Relaxed structures: TeSe2

The crystal structure of TeSe2 was changed from P41212 to octahedral (1T) or pyrite. The composition was held, and the atoms and the lattice relaxed within each structure's symmetry.

TeSe2 (P41212), relaxed in r2SCAN+D3(BJ) (VASP):
{"group": "P4_12_12", "cell": {"a": 6.272, "c": 9.287}, "sites": [["Se", "8b", 0.1008, 0.2886, 0.2136], ["Te", "4a", 0.0337, 0.0337, 0]]}

TeSe2 (P41212), relaxed in rev-vdW-DF2 (VASP):
{"group": "P4_12_12", "cell": {"a": 6.288, "c": 9.186}, "sites": [["Se", "8b", 0.0982, 0.2905, 0.218], ["Te", "4a", 0.0257, 0.0257, 0]]}

TeSe2 (P41212), relaxed in HSE06+D3(BJ) (VASP):
{"group": "P4_12_12", "cell": {"a": 6.066, "c": 9.159}, "sites": [["Se", "8b", 0.0969, 0.2867, 0.2143], ["Te", "4a", 0.0249, 0.0249, 0]]}

TeSe2 (P-3m1), relaxed in r2SCAN+D3(BJ) (VASP):
{"group": "P-3m1", "cell": {"a": 3.941, "c": 6.083}, "sites": [["Se", "2d", "1/3", "2/3", 0.2734], ["Te", "1a", 0, 0, 0]]}

TeSe2 (P-3m1), relaxed in rev-vdW-DF2 (VASP):
{"group": "P-3m1", "cell": {"a": 3.979, "c": 5.884}, "sites": [["Se", "2d", "1/3", "2/3", 0.2878], ["Te", "1a", 0, 0, 0]]}

TeSe2 (P-3m1), relaxed in HSE06+D3(BJ) (VASP):
{"group": "P-3m1", "cell": {"a": 3.871, "c": 5.822}, "sites": [["Se", "2d", "1/3", "2/3", 0.2836], ["Te", "1a", 0, 0, 0]]}

TeSe2 (Pa-3), unstable to distortion according to a learned potential, relaxed in r2SCAN+D3(BJ) (VASP):
{"group": "Pa-3", "cell": {"a": 6.839}, "sites": [["Se", "8c", 0.1528, 0.6528, 0.8472], ["Te", "4a", 0, 0, 0]]}

TeSe2 (Pa-3), unstable to distortion according to a learned potential, relaxed in rev-vdW-DF2 (VASP):
{"group": "Pa-3", "cell": {"a": 6.892}, "sites": [["Se", "8c", 0.1497, 0.6497, 0.8503], ["Te", "4a", 0, 0, 0]]}

TeSe2 (Pa-3), unstable to distortion according to a learned potential, relaxed in HSE06+D3(BJ) (VASP):
{"group": "Pa-3", "cell": {"a": 6.719}, "sites": [["Se", "8c", 0.1529, 0.6529, 0.8471], ["Te", "4a", 0, 0, 0]]}
